Computed properties of In3GaAlP2As3 (Cm)

This crystal was built from In4AlP2As3 (Cm; itself made from InAs by substitution) by replacing 25% of the In by Ga in an ordered pattern.

Method
VASP relaxed the cell in r2SCAN, with PBE PAW potentials (Al, P, Ga_d, As, In_d), a 450 eV cutoff, Gaussian smearing of 0.02 eV. That geometry also served for the hybrid PBE0 (VASP). A copy was also relaxed with PBEsol (VASP).

Computing times, on virtual CPUs of a shared Intel Xeon server
Method | k-points | One run
r2SCAN (VASP) | 6×4×6 | not given
PBEsol (VASP) | 6×4×6 | not given
r2SCAN+D3(BJ) (GPAW) | 6×4×6 | 8.9 min on 6 CPUs
PBE0 (VASP) | 3×3×3 | not given
One run is the wall time to compute the 10-atom cell from scratch, at fixed geometry with those k-points, plus any analysis of its bands, orbitals and charges, which differs between methods.

The formation energy's elemental references include orthorhombic P.

Structure
The crystal is monoclinic, Cm (No. 8), with a = 21.537 Å, b = 4.124 Å, c = 5.826 Å, β = 105.7°. Its sites are Al 2a (0.5037, 0, 0.248); P 2a (0.0080, 0, 0.031), 2a (0.1920, 0, 0.178); As 2a (0.5934, 0, 0.615), 2a (0.8002, 0, 0.783), 2a (0.4063, 0, 0.387); Ga 2a (0.0969, 0, 0.858); In 2a (0.6937, 0, 0.436), 2a (0.2963, 0, 0.050), 2a (0.9095, 0, 0.664).

Stability
At 0 K, the machine-learned potential PET-OMAD-S finds no imaginary vibration in a supercell of 80 atoms. Its r2SCAN energy of mixing from In4AlP2As3 and Ga4AlP2As3 in the Cm structure is +9 meV/atom.

Properties
Property | r2SCAN | PBE0 | PBEsol
Band gap (eV) | 0.87 | 1.87 | 0.37
Formation energy (eV/atom) | −0.442 | n/a | −0.270
Volume per atom (Å³) | 24.91 | n/a | 24.76
Harmonic-mean electron mass (m_e) | 0.072 | n/a | 0.041

In r2SCAN the gap is nearly direct; the valence edge is mainly As p; the conduction edge is mainly As s and In s. The tight-binding model GFN1-xTB has no result, as it failed a test of convergence.